Relaxed structures: Si5C3Ge2

In Si5C3Ge2, a fraction x of the Ge atoms was replaced by Sn. Every composition used one cell of 10 atoms with 2 of these sites, and the atoms and the lattice relaxed.

Si5C3Ge2 (Imm2), relaxed in PBEsol (our DFT code):
{"group": "Imm2", "cell": {"a": 3.108, "b": 18.452, "c": 4.636}, "sites": [["C", "2a", 0, 0, 0.0108], ["C", "4d", 0, 0.4202, 0.0122], ["Ge", "4d", 0, 0.1925, 0.0438], ["Si", "2b", 0, 0.5, 0.274], ["Si", "4d", 0, 0.078, 0.277], ["Si", "4d", 0, 0.3222, 0.1496]]}

Si5C3Ge2 (Imm2), relaxed in OFR2 (VASP) (doubtful: it relaxed to a cell whose proportions differ from the given one's by over 8%):
{"group": "Imm2", "cell": {"a": 3.312, "b": 17.629, "c": 4.722}, "sites": [["C", "2a", 0, 0, 0.9926], ["C", "4d", 0, 0.4179, 0.995], ["Ge", "4d", 0, 0.1948, 0.985], ["Si", "2b", 0, 0.5, 0.7254], ["Si", "4d", 0, 0.0819, 0.7195], ["Si", "4d", 0, 0.321, 0.8166]]}

Si5C3Ge2 (Imm2), relaxed in HSE06 (our DFT code):
{"group": "Imm2", "cell": {"a": 3.142, "b": 18.222, "c": 4.666}, "sites": [["C", "2a", 0, 0, 0.0104], ["C", "4d", 0, 0.4197, 0.0102], ["Ge", "4d", 0, 0.1931, 0.0363], ["Si", "2b", 0, 0.5, 0.2745], ["Si", "4d", 0, 0.0789, 0.2776], ["Si", "4d", 0, 0.3221, 0.1585]]}

Si5C3SnGe (Cm), unstable to distortion according to a learned potential, relaxed in PBEsol (our DFT code):
{"group": "Cm", "cell": {"a": 19.983, "b": 3.076, "c": 4.674, "beta": 102.89}, "sites": [["C", "2a", 0.0022, 0, 0.9908], ["C", "2a", 0.0766, 0.5, 0.5592], ["C", "2a", 0.4259, 0, 0.4146], ["Ge", "2a", 0.1886, 0, 0.1125], ["Si", "2a", 0.0009, 0.5, 0.2263], ["Si", "2a", 0.076, 0, 0.7968], ["Si", "2a", 0.1683, 0.5, 0.4997], ["Si", "2a", 0.3264, 0, 0.2435], ["Si", "2a", 0.4293, 0.5, 0.6547], ["Sn", "2a", 0.3059, 0.5, 0.7519]]}

Si5C3SnGe (Cm), unstable to distortion according to a learned potential, relaxed in r2SCAN (our DFT code):
{"group": "Cm", "cell": {"a": 20.002, "b": 3.092, "c": 4.689, "beta": 102.94}, "sites": [["C", "2a", 0.0023, 0, 0.9908], ["C", "2a", 0.077, 0.5, 0.5607], ["C", "2a", 0.4263, 0, 0.4159], ["Ge", "2a", 0.1873, 0, 0.1167], ["Si", "2a", 0.001, 0.5, 0.2263], ["Si", "2a", 0.0761, 0, 0.7971], ["Si", "2a", 0.1683, 0.5, 0.4966], ["Si", "2a", 0.3265, 0, 0.2403], ["Si", "2a", 0.4292, 0.5, 0.6544], ["Sn", "2a", 0.3061, 0.5, 0.7514]]}

Si5C3SnGe (Cm), unstable to distortion according to a learned potential, relaxed in OFR2 (VASP):
{"group": "Cm", "cell": {"a": 19.984, "b": 3.095, "c": 4.693, "beta": 102.97}, "sites": [["C", "2a", 0.0024, 0, 0.9914], ["C", "2a", 0.0772, 0.5, 0.5606], ["C", "2a", 0.4257, 0, 0.4148], ["Ge", "2a", 0.1878, 0, 0.1164], ["Si", "2a", 0.001, 0.5, 0.2265], ["Si", "2a", 0.0764, 0, 0.7981], ["Si", "2a", 0.1691, 0.5, 0.4975], ["Si", "2a", 0.3252, 0, 0.2375], ["Si", "2a", 0.4289, 0.5, 0.6548], ["Sn", "2a", 0.3062, 0.5, 0.7525]]}

Si5C3SnGe (Cm), unstable to distortion according to a learned potential, relaxed in HSE06 (our DFT code):
{"group": "Cm", "cell": {"a": 19.943, "b": 3.079, "c": 4.68, "beta": 102.9}, "sites": [["C", "2a", 0.0022, 0, 0.9907], ["C", "2a", 0.0769, 0.5, 0.5604], ["C", "2a", 0.4261, 0, 0.4159], ["Ge", "2a", 0.188, 0, 0.1137], ["Si", "2a", 0.001, 0.5, 0.2265], ["Si", "2a", 0.076, 0, 0.7973], ["Si", "2a", 0.1682, 0.5, 0.4967], ["Si", "2a", 0.3267, 0, 0.2419], ["Si", "2a", 0.429, 0.5, 0.6551], ["Sn", "2a", 0.3057, 0.5, 0.7519]]}

Si5C3Sn2 (Imm2), unstable to distortion according to a learned potential, relaxed in PBEsol (our DFT code):
{"group": "Imm2", "cell": {"a": 3.102, "b": 22.466, "c": 4.442}, "sites": [["C", "2b", 0, 0.5, 0.9957], ["C", "4d", 0, 0.0658, 0.9989], ["Si", "2a", 0, 0, 0.2551], ["Si", "4d", 0, 0.1458, 0.1285], ["Si", "4d", 0, 0.4327, 0.2543], ["Sn", "4d", 0, 0.3087, 0.1179]]}

Si5C3Sn2 (Imm2), unstable to distortion according to a learned potential, relaxed in r2SCAN (our DFT code):
{"group": "Imm2", "cell": {"a": 3.117, "b": 23.076, "c": 4.48}, "sites": [["C", "2a", 0, 0, 0.9999], ["C", "4d", 0, 0.4365, 0.003], ["Si", "2b", 0, 0.5, 0.261], ["Si", "4d", 0, 0.0651, 0.261], ["Si", "4d", 0, 0.3581, 0.1206], ["Sn", "4d", 0, 0.1847, 0.11]]}

Si5C3Sn2 (Imm2), unstable to distortion according to a learned potential, relaxed in OFR2 (VASP):
{"group": "Imm2", "cell": {"a": 3.118, "b": 22.628, "c": 4.48}, "sites": [["C", "2a", 0, 0, 0.998], ["C", "4d", 0, 0.4347, 0.0019], ["Si", "2b", 0, 0.5, 0.2586], ["Si", "4d", 0, 0.0668, 0.2577], ["Si", "4d", 0, 0.3545, 0.1243], ["Sn", "4d", 0, 0.1883, 0.1127]]}

Si5C3Sn2 (Imm2), unstable to distortion according to a learned potential, relaxed in HSE06 (our DFT code):
{"group": "Imm2", "cell": {"a": 3.109, "b": 22.788, "c": 4.464}, "sites": [["C", "2a", 0, 0, 0.9984], ["C", "4d", 0, 0.4357, 0.0014], ["Si", "2b", 0, 0.5, 0.2591], ["Si", "4d", 0, 0.0659, 0.2587], ["Si", "4d", 0, 0.3568, 0.123], ["Sn", "4d", 0, 0.1874, 0.1131]]}
